Orthorhombic NbOTe from first principles

NbOTe was built from TaOSe (Cmmm; itself made from NbO2 by substitution) by replacing Se by Te, then replacing Ta by Nb.

How was it computed?
We optimised the atoms and lattice with plane-wave PBE, keeping the symmetry. We then ran r2SCAN on the result. For comparison we relaxed it with the machine-learned potential PET-OMat-S.

Computing times, on virtual CPUs of a shared Intel Xeon (Granite Rapids) server
Method | k-points | One run
PBE | 7×7×12 | 81 s on 1 CPU
r2SCAN | 7×7×12 | 4.6 min on 1 CPU
HSE06 | 4×4×7 | 2.1 min on 2 CPUs
PET-OMat-S | n/a | under 1 s on 1 CPU
One run is the wall time to compute the 6-atom cell from scratch, at fixed geometry with those k-points, plus any analysis of its bands, orbitals and charges, which differs between methods.

A machine-learned potential finds that this structure, once disturbed, distorts and gains at least 79 meV per atom. The density of states is a broadened average over interpolated bands, and can be 20% or more from the value at the Fermi level itself.

What does the calculation predict?
Property | Method and value
Formation energy (eV/atom) | PBE gives −1.196
Volume per atom (Å³) | PBE gives 18.89, PET-OMat-S gives 19.19
Bulk modulus (GPa) | PET-OMat-S gives 117
Density of states at E_F (states/eV per atom) | PBE gives 0.71, r2SCAN gives 0.64

It has no band gap in PBE, and the states at the Fermi level are mainly Nb d.

What is known of its stability?
At 0 K, PET-OMat-S finds it unstable, with imaginary vibration in a supercell of 12 atoms (down to 103i cm⁻¹).

Where are the atoms?
The crystal is orthorhombic (Cmmm). Its primitive cell in extended XYZ format, in Å:
6
Lattice="3.395 -5.0546 0 3.395 5.0546 0 0 0 3.3025" pbc="T T T"
O 5.519 0 1.651
O 1.271 0 1.651
Te 3.395 2.228 0
Te 3.395 -2.228 0
Nb 3.395 0 1.651
Nb 0 0 0